Na3CrF6 (P-31c)

Na3CrF6 was modelled from Na3CrCl6 (P-31c) by replacing Cl by F.

Method
The geometry is from r2SCAN (our DFT code, 500 eV cutoff) under symmetry constraints. Single-point runs followed with the hybrid PBE0 (VASP). Values from PBEsol (our DFT code) follow a separate relaxation.

Computing times, on virtual CPUs of a shared Intel Xeon (Granite Rapids) server
Method | k-points | One run
r2SCAN (our DFT code) | 4×4×2 | 90 s on 2 CPUs
PBEsol (our DFT code) | 4×4×2 | 89 s on 1 CPU
r2SCAN+rVV10 (our DFT code) | 4×4×2 | 67 s on 2 CPUs
PBE0 (VASP) | 3×3×1 | not given
One run is the wall time to compute the 20-atom cell from scratch, at fixed geometry with those k-points, plus any analysis of its bands, orbitals and charges, which differs between methods.

Bulk Na3CrF6 was computed with parallel spins. At its relaxed geometry under PBEsol, one antiparallel start ends within 15 meV per magnetic atom, so the true order is left open.

Structure
The crystal is trigonal, P-31c (No. 163), with a = 5.564 Å, c = 9.987 Å. Its sites are Na 2a (0, 0, 1/4), 4f (2/3, 1/3, 0.048); F 12i (0.0595, 0.3866, 0.137); Cr 2c (1/3, 2/3, 1/4). Na has 6 F at 2.23 to 2.41 Å; Cr has 6 F at 1.91 Å.

Properties
Property | r2SCAN | PBE0 | PBEsol
Band gap (eV) | 3.77 | 6.86 | 2.45
Formation energy (eV/atom) | −3.086 | n/a | −2.753
Spin moment per atom (μB) | 0.30 | 0.30 | 0.30
Volume per atom (Å³) | 13.39 | n/a | 13.62
Bulk modulus (GPa) | n/a | n/a | 39
Shear modulus (GPa) | n/a | n/a | 18
Debye temperature from elasticity (K) | n/a | n/a | 348
Highest TO phonon at Γ (cm⁻¹) | 609 | n/a | 596

In r2SCAN the valence edge is mainly Cr d; the conduction edge is mainly Cr d.

Experiment
A sample of this composition has been made, with a cell that fits P21/c (quoted by Dumaire et al., 2021).

Stability
At 0 K, r2SCAN finds no imaginary vibration at the zone centre.